Relaxed structures: BN

Hydrostatic pressure was applied to BN. The atoms and the lattice relaxed at each pressure.

BN (F-43m), at 2 GPa, relaxed in PBE+D3 (GPAW):
{"group": "F-43m", "cell": {"a": 3.608}, "sites": [["B", "4a", 0, 0, 0], ["N", "4d", 0.25, 0.25, 0.75]]}

BN (F-43m), at 2 GPa, relaxed in RPBE (SIESTA):
{"group": "F-43m", "cell": {"a": 3.63}, "sites": [["B", "4a", 0, 0, 0], ["N", "4d", 0.25, 0.25, 0.75]]}

BN (F-43m), at 4 GPa, relaxed in PBE+D3 (GPAW):
{"group": "F-43m", "cell": {"a": 3.602}, "sites": [["B", "4a", 0, 0, 0], ["N", "4d", 0.25, 0.25, 0.75]]}

BN (F-43m), at 4 GPa, relaxed in RPBE (SIESTA):
{"group": "F-43m", "cell": {"a": 3.623}, "sites": [["B", "4a", 0, 0, 0], ["N", "4d", 0.25, 0.25, 0.75]]}

BN (F-43m), at 6 GPa, relaxed in PBE+D3 (GPAW):
{"group": "F-43m", "cell": {"a": 3.596}, "sites": [["B", "4a", 0, 0, 0], ["N", "4d", 0.25, 0.25, 0.75]]}

BN (F-43m), at 6 GPa, relaxed in RPBE (SIESTA):
{"group": "F-43m", "cell": {"a": 3.617}, "sites": [["B", "4a", 0, 0, 0], ["N", "4d", 0.25, 0.25, 0.75]]}
